Relaxed structures: AgInTe2

In AgInTe2, a fraction x of the Ag atoms was replaced by Cu. Every composition used one cell of 16 atoms with 4 of these sites, and the atoms and the lattice relaxed.

CuAg3In4Te8 (Cm), relaxed in PBEsol (VASP):
{"group": "Cm", "cell": {"a": 12.682, "b": 9.073, "c": 8.98, "beta": 90.03}, "sites": [["Ag", "2a", 0.486, 0.5, 0.2392], ["Ag", "4b", 0.2415, 0.2539, 0.0114], ["Cu", "2a", 0.4927, 0, 0.2488], ["In", "2a", 0.0098, 0.5, 0.7633], ["In", "2a", 0.01, 0, 0.7595], ["In", "4b", 0.2595, 0.2505, 0.4838], ["Te", "2a", 0.1171, 0.5, 0.4796], ["Te", "2a", 0.1205, 0.5, 0.0274], ["Te", "2a", 0.1211, 0, 0.4859], ["Te", "2a", 0.1288, 0, 0.0109], ["Te", "4b", 0.3703, 0.2514, 0.7598], ["Te", "4b", 0.3858, 0.2366, 0.2379]]}

CuAgIn2Te4 (Pm), relaxed in r2SCAN (VASP):
{"group": "Pm", "cell": {"a": 6.374, "b": 4.511, "c": 8.993, "beta": 90.03}, "sites": [["Ag", "1a", 0.0143, 0, 0.0178], ["Cu", "1b", 0.5193, 0.5, 0.2447], ["In", "1a", 0.9816, 0, 0.4785], ["In", "1b", 0.4809, 0.5, 0.761], ["Te", "1a", 0.7142, 0, 0.2404], ["Te", "1a", 0.7623, 0, 0.7561], ["Te", "1b", 0.2615, 0.5, 0.0226], ["Te", "1b", 0.2659, 0.5, 0.4789]]}

CuAgIn2Te4 (Pm), relaxed in PBEsol (VASP):
{"group": "Pm", "cell": {"a": 6.317, "b": 4.464, "c": 8.91, "beta": 90.03}, "sites": [["Ag", "1a", 0.9863, 0, 0.0166], ["Cu", "1b", 0.4813, 0.5, 0.2446], ["In", "1a", 0.0183, 0, 0.4787], ["In", "1b", 0.5196, 0.5, 0.7614], ["Te", "1a", 0.2344, 0, 0.7592], ["Te", "1a", 0.2867, 0, 0.2376], ["Te", "1b", 0.7312, 0.5, 0.4764], ["Te", "1b", 0.7423, 0.5, 0.0255]]}

Cu3AgIn4Te8 (Cm), relaxed in PBEsol (VASP):
{"group": "Cm", "cell": {"a": 12.458, "b": 8.864, "c": 8.849, "beta": 90.02}, "sites": [["Ag", "2a", 0.489, 0, 0.0195], ["Cu", "2a", 0.4951, 0.5, 0.0143], ["Cu", "4b", 0.2414, 0.2475, 0.2384], ["In", "2a", 0.0091, 0.5, 0.4791], ["In", "2a", 0.0097, 0, 0.4799], ["In", "4b", 0.2598, 0.2494, 0.7657], ["Te", "2a", 0.112, 0, 0.7717], ["Te", "2a", 0.1159, 0.5, 0.7614], ["Te", "2a", 0.137, 0, 0.2243], ["Te", "2a", 0.1442, 0.5, 0.2372], ["Te", "4b", 0.3631, 0.2488, 0.4765], ["Te", "4b", 0.3797, 0.2632, 0.0256]]}

CuInTe2 (Pmn21), relaxed in PBEsol (VASP):
{"group": "Pmn2_1", "cell": {"a": 4.377, "b": 8.791, "c": 6.176}, "sites": [["Cu", "2a", 0, 0.6083, 0.985], ["In", "2a", 0, 0.1447, 0.0194], ["Te", "2a", 0, 0.4008, 0.2747], ["Te", "2a", 0, 0.8519, 0.221]]}
